Relaxed structures: TiTaNbC3

One point defect at a time was put into TiTaNbC3: C vacancy (next to 1 Nb, 1 Ta and 4 Ti); Ti vacancy; Ta vacancy. The perfect cell has 30 atoms. Its lattice was held, and the atoms relaxed.

A neutral C vacancy (next to 1 Nb, 1 Ta and 4 Ti) in TiTaNbC3 (I4mm), 30-atom cell, relaxed in LDA (GPAW):
{"group": "I4", "cell": {"a": 6.917, "c": 13.088}, "sites": [["C", "2a", 0, 0, 0.433], ["C", "2a", 0, 0, 0.7674], ["C", "8c", 0.0987, 0.699, 0.5996], ["C", "8c", 0.1, 0.701, 0.9364], ["C", "8c", 0.1001, 0.7007, 0.2642], ["Nb", "2a", 0, 0, 0.273], ["Nb", "8c", 0.1052, 0.6955, 0.7639], ["Ta", "2a", 0, 0, 0.9258], ["Ta", "8c", 0.1043, 0.6963, 0.4356], ["Ti", "2a", 0, 0, 0.6006], ["Ti", "8c", 0.1076, 0.6861, 0.1005]]}

A neutral Ti vacancy in TiTaNbC3 (I4mm), 30-atom cell, relaxed in r2SCAN (VASP):
{"group": "I4", "cell": {"a": 7.015, "c": 13.278}, "sites": [["C", "2a", 0, 0, 0.0996], ["C", "2a", 0, 0, 0.4305], ["C", "2a", 0, 0, 0.771], ["C", "8c", 0.1013, 0.6999, 0.2641], ["C", "8c", 0.1014, 0.6999, 0.9364], ["C", "8c", 0.1023, 0.6902, 0.5997], ["Nb", "2a", 0, 0, 0.2593], ["Nb", "8c", 0.0972, 0.7028, 0.7603], ["Ta", "2a", 0, 0, 0.94], ["Ta", "8c", 0.0974, 0.7029, 0.4388], ["Ti", "8c", 0.1111, 0.6976, 0.1005]]}

A neutral Ti vacancy in TiTaNbC3 (I4mm), 30-atom cell, relaxed in LDA (GPAW):
{"group": "I4", "cell": {"a": 6.917, "c": 13.088}, "sites": [["C", "2a", 0, 0, 0.0998], ["C", "2a", 0, 0, 0.431], ["C", "2a", 0, 0, 0.77], ["C", "8c", 0.101, 0.7001, 0.9361], ["C", "8c", 0.1011, 0.7001, 0.2642], ["C", "8c", 0.1022, 0.6913, 0.5999], ["Nb", "2a", 0, 0, 0.2601], ["Nb", "8c", 0.0977, 0.7023, 0.7614], ["Ta", "2a", 0, 0, 0.9393], ["Ta", "8c", 0.0977, 0.7025, 0.4378], ["Ti", "8c", 0.1107, 0.6981, 0.1004]]}

A neutral Ta vacancy in TiTaNbC3 (I4mm), 30-atom cell, relaxed in r2SCAN (VASP):
{"group": "I4", "cell": {"a": 7.015, "c": 13.278}, "sites": [["C", "2a", 0, 0, 0.1067], ["C", "2a", 0, 0, 0.4356], ["C", "2a", 0, 0, 0.7582], ["C", "8c", 0.1005, 0.6926, 0.9346], ["C", "8c", 0.1015, 0.6997, 0.2661], ["C", "8c", 0.1039, 0.6995, 0.5988], ["Nb", "2a", 0, 0, 0.2678], ["Nb", "8c", 0.0972, 0.7035, 0.7653], ["Ta", "8c", 0.1169, 0.6969, 0.4361], ["Ti", "2a", 0, 0, 0.5961], ["Ti", "8c", 0.0959, 0.7051, 0.0988]]}

A neutral Ta vacancy in TiTaNbC3 (I4mm), 30-atom cell, relaxed in LDA (GPAW):
{"group": "I4", "cell": {"a": 6.917, "c": 13.088}, "sites": [["C", "2a", 0, 0, 0.1053], ["C", "2a", 0, 0, 0.4353], ["C", "2a", 0, 0, 0.7594], ["C", "8c", 0.1004, 0.6943, 0.9346], ["C", "8c", 0.1011, 0.6998, 0.2658], ["C", "8c", 0.1028, 0.6998, 0.5992], ["Nb", "2a", 0, 0, 0.2672], ["Nb", "8c", 0.0977, 0.703, 0.7655], ["Ta", "8c", 0.1147, 0.6976, 0.4357], ["Ti", "2a", 0, 0, 0.5967], ["Ti", "8c", 0.0966, 0.7041, 0.0991]]}
